Relaxed structures: GaAlSb2

One point defect at a time was put into GaAlSb2: Sb-on-Al antisite; Al-on-Sb antisite (next to 3 Al and 1 Ga). The perfect cell has 28 atoms. Its lattice was held, and the atoms relaxed.

A neutral Sb-on-Al antisite in GaAlSb2 (R3m), 28-atom cell, relaxed in PBE (VASP):
{"group": "R3", "cell": {"a": 11.646, "c": 21.552}, "sites": [["Al", "9b", 0.0432, 0.8103, 0.4531], ["Al", "9b", 0.1421, 0.4339, 0.7843], ["Ga", "3a", 0, 0, 0.2855], ["Ga", "9b", 0.0491, 0.8081, 0.954], ["Ga", "9b", 0.1403, 0.4245, 0.2846], ["Sb", "3a", 0, 0, 0.1606], ["Sb", "3a", 0, 0, 0.6509], ["Sb", "3a", 0, 0, 0.7874], ["Sb", "9b", 0.0481, 0.8111, 0.3284], ["Sb", "9b", 0.0547, 0.7908, 0.8308], ["Sb", "9b", 0.1398, 0.4293, 0.1603], ["Sb", "9b", 0.1437, 0.4286, 0.6597]]}

A neutral Al-on-Sb antisite (next to 3 Al and 1 Ga) in GaAlSb2 (R3m), 28-atom cell, spin-polarized, relaxed in PBE (VASP):
{"group": "R3", "cell": {"a": 11.646, "c": 21.552}, "sites": [["Al", "3a", 0, 0, 0.5004], ["Al", "3a", 0, 0, 0.8752], ["Al", "9b", 0.0479, 0.8091, 0.1673], ["Al", "9b", 0.1496, 0.4373, 0.5007], ["Ga", "3a", 0, 0, 0.9915], ["Ga", "9b", 0.0474, 0.8087, 0.667], ["Ga", "9b", 0.1439, 0.427, 0], ["Sb", "3a", 0, 0, 0.3751], ["Sb", "9b", 0.0465, 0.812, 0.0421], ["Sb", "9b", 0.0499, 0.81, 0.542], ["Sb", "9b", 0.1418, 0.4267, 0.8749], ["Sb", "9b", 0.1421, 0.4278, 0.3752]]}
